Relaxed structures: InSb5Te9

One point defect at a time was put into InSb5Te9: In-on-Sb antisite (site 3 of 5); Te vacancy (site 3 of 9); Te vacancy (site 4 of 9). The perfect cell has 45 atoms. Its lattice was held, and the atoms relaxed.

A neutral In-on-Sb antisite (site 3 of 5) in InSb5Te9 (P3m1), 45-atom cell, relaxed in r2SCAN+rVV10 (our DFT code):
{"group": "P31m", "cell": {"a": 7.417, "c": 30.716}, "sites": [["In", "1a", 0, 0, 0.7287], ["In", "3c", 0, 0.6669, 0.3979], ["Sb", "1a", 0, 0, 0.9367], ["Sb", "2b", "1/3", "2/3", 0.7307], ["Sb", "2b", "1/3", "2/3", 0.9366], ["Sb", "3c", 0, 0.3331, 0.0653], ["Sb", "3c", 0, 0.3333, 0.2705], ["Sb", "3c", 0, 0.6688, 0.6017], ["Te", "1a", 0, 0, 0.1209], ["Te", "1a", 0, 0, 0.3352], ["Te", "1a", 0, 0, 0.5458], ["Te", "2b", "1/3", "2/3", 0.1208], ["Te", "2b", "1/3", "2/3", 0.3352], ["Te", "2b", "1/3", "2/3", 0.5472], ["Te", "3c", 0, 0.3273, 0.6667], ["Te", "3c", 0, 0.3335, 0.8815], ["Te", "3c", 0, 0.3338, 0.4462], ["Te", "3c", 0, 0.6667, 0.2156], ["Te", "3c", 0, 0.6669, 0.0014], ["Te", "3c", 0, 0.6708, 0.7837]]}

A neutral In-on-Sb antisite (site 3 of 5) in InSb5Te9 (P3m1), 45-atom cell, relaxed in rVV10 (our DFT code):
{"group": "P31m", "cell": {"a": 7.605, "c": 30.387}, "sites": [["In", "1a", 0, 0, 0.7313], ["In", "3c", 0, 0.3331, 0.4005], ["Sb", "1a", 0, 0, 0.9346], ["Sb", "2b", "1/3", "2/3", 0.7319], ["Sb", "2b", "1/3", "2/3", 0.9342], ["Sb", "3c", 0, 0.3315, 0.5995], ["Sb", "3c", 0, 0.6669, 0.2692], ["Sb", "3c", 0, 0.667, 0.0668], ["Te", "1a", 0, 0, 0.1238], ["Te", "1a", 0, 0, 0.3355], ["Te", "1a", 0, 0, 0.5425], ["Te", "2b", "1/3", "2/3", 0.1237], ["Te", "2b", "1/3", "2/3", 0.3356], ["Te", "2b", "1/3", "2/3", 0.5437], ["Te", "3c", 0, 0.3321, 0.7867], ["Te", "3c", 0, 0.3331, 0.001], ["Te", "3c", 0, 0.3333, 0.2129], ["Te", "3c", 0, 0.666, 0.4503], ["Te", "3c", 0, 0.6666, 0.878], ["Te", "3c", 0, 0.6728, 0.6664]]}

A neutral In-on-Sb antisite (site 3 of 5) in InSb5Te9 (P3m1), 45-atom cell, relaxed in LDA (CP2K):
{"group": "P31m", "cell": {"a": 7.401, "c": 29.406}, "sites": [["In", "1a", 0, 0, 0.2687], ["In", "3c", 0, 0.6668, 0.6002], ["Sb", "1a", 0, 0, 0.0653], ["Sb", "2b", "1/3", "2/3", 0.0657], ["Sb", "2b", "1/3", "2/3", 0.2682], ["Sb", "3c", 0, 0.333, 0.9331], ["Sb", "3c", 0, 0.3331, 0.7307], ["Sb", "3c", 0, 0.6684, 0.4002], ["Te", "1a", 0, 0, 0.4586], ["Te", "1a", 0, 0, 0.6643], ["Te", "1a", 0, 0, 0.8748], ["Te", "2b", "1/3", "2/3", 0.4572], ["Te", "2b", "1/3", "2/3", 0.6641], ["Te", "2b", "1/3", "2/3", 0.875], ["Te", "3c", 0, 0.3268, 0.3331], ["Te", "3c", 0, 0.3331, 0.1231], ["Te", "3c", 0, 0.334, 0.5497], ["Te", "3c", 0, 0.6667, 0.9988], ["Te", "3c", 0, 0.6669, 0.7881], ["Te", "3c", 0, 0.6695, 0.2123]]}

A neutral Te vacancy (site 3 of 9) in InSb5Te9 (P3m1), 45-atom cell, relaxed in r2SCAN+rVV10 (our DFT code):
{"group": "P31m", "cell": {"a": 7.417, "c": 30.716}, "sites": [["In", "1a", 0, 0, 0.3975], ["In", "2b", "1/3", "2/3", 0.3971], ["Sb", "1a", 0, 0, 0.6013], ["Sb", "2b", "1/3", "2/3", 0.6015], ["Sb", "3c", 0, 0.3342, 0.7304], ["Sb", "3c", 0, 0.3453, 0.9394], ["Sb", "3c", 0, 0.6682, 0.2698], ["Sb", "3c", 0, 0.725, 0.0645], ["Te", "1a", 0, 0, 0.215], ["Te", "1a", 0, 0, 0.7868], ["Te", "2b", "1/3", "2/3", 0.0003], ["Te", "2b", "1/3", "2/3", 0.2148], ["Te", "2b", "1/3", "2/3", 0.7856], ["Te", "3c", 0, 0.3325, 0.3344], ["Te", "3c", 0, 0.3326, 0.5463], ["Te", "3c", 0, 0.3385, 0.1196], ["Te", "3c", 0, 0.6503, 0.8833], ["Te", "3c", 0, 0.6659, 0.6664], ["Te", "3c", 0, 0.6659, 0.4456]]}

A neutral Te vacancy (site 3 of 9) in InSb5Te9 (P3m1), 45-atom cell, relaxed in rVV10 (our DFT code):
{"group": "P31m", "cell": {"a": 7.605, "c": 30.387}, "sites": [["In", "1a", 0, 0, 0.3997], ["In", "2b", "1/3", "2/3", 0.3994], ["Sb", "1a", 0, 0, 0.5991], ["Sb", "2b", "1/3", "2/3", 0.5991], ["Sb", "3c", 0, 0.2794, 0.0659], ["Sb", "3c", 0, 0.3316, 0.2681], ["Sb", "3c", 0, 0.6518, 0.9374], ["Sb", "3c", 0, 0.6655, 0.7321], ["Te", "1a", 0, 0, 0.2116], ["Te", "1a", 0, 0, 0.7898], ["Te", "2b", "1/3", "2/3", 0.0008], ["Te", "2b", "1/3", "2/3", 0.2116], ["Te", "2b", "1/3", "2/3", 0.7889], ["Te", "3c", 0, 0.3338, 0.6664], ["Te", "3c", 0, 0.3342, 0.4495], ["Te", "3c", 0, 0.3413, 0.8804], ["Te", "3c", 0, 0.6618, 0.1226], ["Te", "3c", 0, 0.6676, 0.5428], ["Te", "3c", 0, 0.6678, 0.3343]]}

A neutral Te vacancy (site 3 of 9) in InSb5Te9 (P3m1), 45-atom cell, relaxed in LDA (CP2K):
{"group": "P31m", "cell": {"a": 7.401, "c": 29.406}, "sites": [["In", "1a", 0, 0, 0.6015], ["In", "2b", "1/3", "2/3", 0.6017], ["Sb", "1a", 0, 0, 0.4004], ["Sb", "2b", "1/3", "2/3", 0.4007], ["Sb", "3c", 0, 0.3341, 0.2673], ["Sb", "3c", 0, 0.3429, 0.0621], ["Sb", "3c", 0, 0.6694, 0.7326], ["Sb", "3c", 0, 0.7087, 0.9342], ["Te", "1a", 0, 0, 0.2082], ["Te", "1a", 0, 0, 0.7915], ["Te", "2b", "1/3", "2/3", 0.2092], ["Te", "2b", "1/3", "2/3", 0.79], ["Te", "2b", "1/3", "2/3", 0.9979], ["Te", "3c", 0, 0.3322, 0.4581], ["Te", "3c", 0, 0.333, 0.6661], ["Te", "3c", 0, 0.3406, 0.8762], ["Te", "3c", 0, 0.6596, 0.1201], ["Te", "3c", 0, 0.6656, 0.5508], ["Te", "3c", 0, 0.6665, 0.3328]]}

A neutral Te vacancy (site 4 of 9) in InSb5Te9 (P3m1), 45-atom cell, relaxed in r2SCAN+rVV10 (our DFT code):
{"group": "P31m", "cell": {"a": 7.417, "c": 30.716}, "sites": [["In", "3c", 0, 0.6635, 0.3958], ["Sb", "1a", 0, 0, 0.7302], ["Sb", "1a", 0, 0, 0.9422], ["Sb", "2b", "1/3", "2/3", 0.7304], ["Sb", "2b", "1/3", "2/3", 0.9379], ["Sb", "3c", 0, 0.3179, 0.0678], ["Sb", "3c", 0, 0.331, 0.2678], ["Sb", "3c", 0, 0.6665, 0.6013], ["Te", "1a", 0, 0, 0.3318], ["Te", "1a", 0, 0, 0.5463], ["Te", "2b", "1/3", "2/3", 0.1191], ["Te", "2b", "1/3", "2/3", 0.3334], ["Te", "2b", "1/3", "2/3", 0.5463], ["Te", "3c", 0, 0.3308, 0.4442], ["Te", "3c", 0, 0.3335, 0.6665], ["Te", "3c", 0, 0.335, 0.8841], ["Te", "3c", 0, 0.6615, 0.0039], ["Te", "3c", 0, 0.667, 0.786], ["Te", "3c", 0, 0.6714, 0.2129]]}

A neutral Te vacancy (site 4 of 9) in InSb5Te9 (P3m1), 45-atom cell, relaxed in rVV10 (our DFT code):
{"group": "P31m", "cell": {"a": 7.605, "c": 30.387}, "sites": [["In", "3c", 0, 0.3362, 0.3986], ["Sb", "1a", 0, 0, 0.7318], ["Sb", "1a", 0, 0, 0.9387], ["Sb", "2b", "1/3", "2/3", 0.7319], ["Sb", "2b", "1/3", "2/3", 0.9357], ["Sb", "3c", 0, 0.3338, 0.5988], ["Sb", "3c", 0, 0.6685, 0.2668], ["Sb", "3c", 0, 0.6809, 0.0694], ["Te", "1a", 0, 0, 0.3325], ["Te", "1a", 0, 0, 0.5427], ["Te", "2b", "1/3", "2/3", 0.1222], ["Te", "2b", "1/3", "2/3", 0.3341], ["Te", "2b", "1/3", "2/3", 0.5427], ["Te", "3c", 0, 0.3275, 0.2107], ["Te", "3c", 0, 0.3331, 0.7891], ["Te", "3c", 0, 0.3401, 0.0038], ["Te", "3c", 0, 0.6666, 0.6664], ["Te", "3c", 0, 0.6669, 0.8801], ["Te", "3c", 0, 0.6691, 0.4486]]}

A neutral Te vacancy (site 4 of 9) in InSb5Te9 (P3m1), 45-atom cell, relaxed in LDA (CP2K):
{"group": "P31m", "cell": {"a": 7.401, "c": 29.406}, "sites": [["In", "3c", 0, 0.6653, 0.6018], ["Sb", "1a", 0, 0, 0.0611], ["Sb", "1a", 0, 0, 0.2683], ["Sb", "2b", "1/3", "2/3", 0.0643], ["Sb", "2b", "1/3", "2/3", 0.2682], ["Sb", "3c", 0, 0.3177, 0.9307], ["Sb", "3c", 0, 0.3329, 0.7327], ["Sb", "3c", 0, 0.6663, 0.4011], ["Te", "1a", 0, 0, 0.4585], ["Te", "1a", 0, 0, 0.6662], ["Te", "2b", "1/3", "2/3", 0.4584], ["Te", "2b", "1/3", "2/3", 0.6656], ["Te", "2b", "1/3", "2/3", 0.8767], ["Te", "3c", 0, 0.3318, 0.5511], ["Te", "3c", 0, 0.3328, 0.1211], ["Te", "3c", 0, 0.3334, 0.3335], ["Te", "3c", 0, 0.6587, 0.9964], ["Te", "3c", 0, 0.6667, 0.2097], ["Te", "3c", 0, 0.6708, 0.7899]]}
